Relaxed structures: NbSi3C4

In NbSi3C4, one C atom in 16 (site 2 of 4) was replaced by B, N or P. All runs used one cell of 32 atoms, in which the atoms and the lattice relaxed.

NbSi3C4 (P3m1), relaxed in PBE (VASP):
{"group": "P3m1", "cell": {"a": 3.145, "c": 10.671}, "sites": [["C", "1a", 0, 0, 0.2424], ["C", "1b", "1/3", "2/3", 0.0055], ["C", "1b", "1/3", "2/3", 0.477], ["C", "1c", "2/3", "1/3", 0.77], ["Nb", "1c", "2/3", "1/3", 0.5666], ["Si", "1a", 0, 0, 0.0625], ["Si", "1b", "1/3", "2/3", 0.2991], ["Si", "1b", "1/3", "2/3", 0.825]]}

B substituting for C (site 2 of 4) in NbSi3C4 (P3m1), 1 in 16, relaxed in PBE (VASP):
{"group": "P3m1", "cell": {"a": 6.324, "c": 10.656}, "sites": [["B", "1a", 0, 0, 0.2463], ["C", "1b", "1/3", "2/3", 0.521], ["C", "1b", "1/3", "2/3", 0.9931], ["C", "1c", "2/3", "1/3", 0.7584], ["C", "3d", 0.1666, 0.3332, 0.7564], ["C", "3d", 0.333, 0.1665, 0.9939], ["C", "3d", 0.3474, 0.1737, 0.5229], ["C", "3d", 0.5004, 0.0007, 0.2272], ["Nb", "1a", 0, 0, 0.4479], ["Nb", "3d", 0.0031, 0.5015, 0.4288], ["Si", "1b", "1/3", "2/3", 0.1736], ["Si", "1b", "1/3", "2/3", 0.7], ["Si", "1c", "2/3", "1/3", 0.9383], ["Si", "3d", 0.1664, 0.3329, 0.9371], ["Si", "3d", 0.3352, 0.1676, 0.7009], ["Si", "3d", 0.3371, 0.1685, 0.1759]]}

N substituting for C (site 2 of 4) in NbSi3C4 (P3m1), 1 in 16, relaxed in PBE (VASP):
{"group": "P3m1", "cell": {"a": 6.258, "c": 10.724}, "sites": [["C", "1b", "1/3", "2/3", 0.5222], ["C", "1b", "1/3", "2/3", 0.9944], ["C", "1c", "2/3", "1/3", 0.759], ["C", "3d", 0.0015, 0.5008, 0.2294], ["C", "3d", 0.167, 0.3339, 0.7586], ["C", "3d", 0.3263, 0.1632, 0.5256], ["C", "3d", 0.3319, 0.166, 0.995], ["N", "1a", 0, 0, 0.2202], ["Nb", "1a", 0, 0, 0.4332], ["Nb", "3d", 0.5024, 0.0048, 0.4356], ["Si", "1b", "1/3", "2/3", 0.1737], ["Si", "1b", "1/3", "2/3", 0.7], ["Si", "1c", "2/3", "1/3", 0.9376], ["Si", "3d", 0.1671, 0.3343, 0.9368], ["Si", "3d", 0.3323, 0.1662, 0.7018], ["Si", "3d", 0.3362, 0.1681, 0.173]]}

P substituting for C (site 2 of 4) in NbSi3C4 (P3m1), 1 in 16, relaxed in PBE (VASP):
{"group": "P3m1", "cell": {"a": 6.338, "c": 10.854}, "sites": [["C", "1b", "1/3", "2/3", 0.5238], ["C", "1b", "1/3", "2/3", 0.9925], ["C", "1c", "2/3", "1/3", 0.7589], ["C", "3d", 0.1667, 0.3335, 0.7573], ["C", "3d", 0.3343, 0.1672, 0.9898], ["C", "3d", 0.3566, 0.1783, 0.5277], ["C", "3d", 0.5001, 0.0003, 0.2261], ["Nb", "1a", 0, 0, 0.4729], ["Nb", "3d", 0.0051, 0.5026, 0.4316], ["P", "1a", 0, 0, 0.2504], ["Si", "1b", "1/3", "2/3", 0.1721], ["Si", "1b", "1/3", "2/3", 0.6998], ["Si", "1c", "2/3", "1/3", 0.9329], ["Si", "3d", 0.1674, 0.3347, 0.9348], ["Si", "3d", 0.337, 0.1685, 0.7021], ["Si", "3d", 0.3622, 0.1811, 0.1654]]}
